Relaxed structures: CaFeO2

In CaFeO2, every Fe atom was replaced by Cr, Mn or Ni. Each began in the structure of CaFeO2, and the atoms and the lattice relaxed within its symmetry.

CaFeO2 (P4/mmm), spin-polarized, unstable to distortion according to a learned potential, relaxed in r2SCAN (VASP):
{"group": "P4/mmm", "cell": {"a": 3.881, "c": 3.165}, "sites": [["Ca", "1d", 0.5, 0.5, 0.5], ["Fe", "1a", 0, 0, 0], ["O", "2f", 0, 0.5, 0]]}

CaFeO2 (P4/mmm), spin-polarized, unstable to distortion according to a learned potential, relaxed in TPSS (VASP):
{"group": "P4/mmm", "cell": {"a": 3.846, "c": 3.165}, "sites": [["Ca", "1d", 0.5, 0.5, 0.5], ["Fe", "1a", 0, 0, 0], ["O", "2f", 0, 0.5, 0]]}

CaFeO2 (P4/mmm), spin-polarized, unstable to distortion according to a learned potential, relaxed in rMS-RPBEl (VASP):
{"group": "P4/mmm", "cell": {"a": 3.914, "c": 3.288}, "sites": [["Ca", "1d", 0.5, 0.5, 0.5], ["Fe", "1a", 0, 0, 0], ["O", "2f", 0, 0.5, 0]]}

CaCrO2 (P4/mmm), spin-polarized, not the ground state, unstable to distortion according to a learned potential, relaxed in r2SCAN (VASP):
{"group": "P4/mmm", "cell": {"a": 3.928, "c": 3.164}, "sites": [["Ca", "1d", 0.5, 0.5, 0.5], ["Cr", "1a", 0, 0, 0], ["O", "2f", 0, 0.5, 0]]}

CaCrO2 (P4/mmm), spin-polarized, not the ground state, unstable to distortion according to a learned potential, relaxed in TPSS (VASP):
{"group": "P4/mmm", "cell": {"a": 3.901, "c": 3.167}, "sites": [["Ca", "1d", 0.5, 0.5, 0.5], ["Cr", "1a", 0, 0, 0], ["O", "2f", 0, 0.5, 0]]}

CaMnO2 (P4/mmm), spin-polarized, not the ground state, unstable to distortion according to a learned potential, relaxed in TPSS (VASP):
{"group": "P4/mmm", "cell": {"a": 3.862, "c": 3.222}, "sites": [["Ca", "1d", 0.5, 0.5, 0.5], ["Mn", "1a", 0, 0, 0], ["O", "2f", 0, 0.5, 0]]}

CaNiO2 (P4/mmm), spin-polarized, relaxed in TPSS (VASP):
{"group": "P4/mmm", "cell": {"a": 3.784, "c": 3.192}, "sites": [["Ca", "1d", 0.5, 0.5, 0.5], ["Ni", "1a", 0, 0, 0], ["O", "2f", 0, 0.5, 0]]}

CaNiO2 (P4/mmm), spin-polarized, relaxed in rMS-RPBEl (VASP):
{"group": "P4/mmm", "cell": {"a": 3.792, "c": 3.283}, "sites": [["Ca", "1d", 0.5, 0.5, 0.5], ["Ni", "1a", 0, 0, 0], ["O", "2f", 0, 0.5, 0]]}

CaMnO2 (P4/mmm), held on the lattice of CaFeO2, spin-polarized, relaxed in r2SCAN (VASP):
{"group": "P4/mmm", "cell": {"a": 3.881, "c": 3.165}, "sites": [["Ca", "1d", 0.5, 0.5, 0.5], ["Mn", "1a", 0, 0, 0], ["O", "2f", 0, 0.5, 0]]}

CaMnO2 (P4/mmm), held on the lattice of CaFeO2, spin-polarized, relaxed in PBEsol (VASP):
{"group": "P4/mmm", "cell": {"a": 3.781, "c": 3.168}, "sites": [["Ca", "1d", 0.5, 0.5, 0.5], ["Mn", "1a", 0, 0, 0], ["O", "2f", 0, 0.5, 0]]}

CaMnO2 (P4/mmm), held on the lattice of CaFeO2, spin-polarized, relaxed in TPSS (VASP):
{"group": "P4/mmm", "cell": {"a": 3.845, "c": 3.165}, "sites": [["Ca", "1d", 0.5, 0.5, 0.5], ["Mn", "1a", 0, 0, 0], ["O", "2f", 0, 0.5, 0]]}
